LuTaS4 (P2/m)

LuTaS4 was modelled from ScTaS4 (P2/m) by replacing Sc by Lu.

Method
Structure relaxed by r2SCAN+D3(BJ) in our DFT code. Relaxed separately: the hybrid HSE06+D3(BJ) (our DFT code), rVV10 (our DFT code) and BEEF-vdW (VASP).

Computing times, on virtual CPUs of a shared AMD EPYC server
Method | k-points | One run
r2SCAN+D3(BJ) (our DFT code) | 6×10×6 | 68 s on 1 CPU
rVV10 (our DFT code) | 6×10×6 | 54 s on 1 CPU
BEEF-vdW (VASP) | 6×10×6 | not given
r2SCAN+D3(BJ)+SOC (our DFT code) | 6×10×6 | 1.7 min on 2 CPUs
HSE06+D3(BJ) (our DFT code) | 6×10×6 | 56 s on 6 CPUs
One run is the wall time to compute the 6-atom cell from scratch, at fixed geometry with those k-points, plus any analysis of its bands, orbitals and charges, which differs between methods.

The formation energy's elemental references include the S8 molecule. HSE06+D3(BJ) (our DFT code): In tests on layered crystals, this functional made a layer's own lattice about 1% too small, and put the layers about 3% too close. BEEF-vdW is a GGA with nonlocal correlation for dispersion forces, fitted with surface chemistry in mind. BEEF-vdW typically makes a semiconductor's gap 0.9 eV too narrow.

Properties
Band gap (eV): r2SCAN+D3(BJ) gives 0.36, HSE06+D3(BJ) gives 0.56, rVV10 gives 0.09, BEEF-vdW gives 0.32
Formation energy (eV/atom): r2SCAN+D3(BJ) gives −1.630, HSE06+D3(BJ) gives −1.601, rVV10 gives −1.467, BEEF-vdW gives −1.392
Volume per atom (Å³): r2SCAN+D3(BJ) gives 22.16, HSE06+D3(BJ) gives 21.04, rVV10 gives 22.61, BEEF-vdW gives 24.38
Bulk modulus (GPa): r2SCAN+D3(BJ) gives 38, HSE06+D3(BJ) gives 45, rVV10 gives 39
Shear modulus (GPa): r2SCAN+D3(BJ) gives 27, HSE06+D3(BJ) gives 34, rVV10 gives 25
Highest phonon at Γ (cm⁻¹): HSE06+D3(BJ) gives 372, rVV10 gives 340

In r2SCAN+D3(BJ) the gap is indirect; the valence edge is mainly S p; the conduction edge is mainly Ta d.

Stability
At 0 K, rVV10 finds it unstable, with imaginary vibration at the zone centre (down to 125i cm⁻¹).

Structure
The crystal is monoclinic (P2/m). Its primitive cell in POSCAR format:
LuTaS4
1.0
0 -6.3838 0.0269
-3.6036 0 0
0 0.0224 -5.7787
S Lu Ta
4 1 1
Direct
0.3534 0 0.246
0.6466 0 0.754
0.1923 0.5 0.7514
0.8077 0.5 0.2486
0 0 0
0.5 0.5 0